Relaxed structures: V4N

In V4N, every N atom was replaced by C, O or P. Each began in the structure of V4N, and the atoms and the lattice relaxed within its symmetry.

V4O (Pm-3m), held on the lattice of V4N, relaxed in PBE (GPAW):
{"group": "Pm-3m", "cell": {"a": 3.937}, "sites": [["O", "1b", 0.5, 0.5, 0.5], ["V", "1a", 0, 0, 0], ["V", "3c", 0, 0.5, 0.5]]}
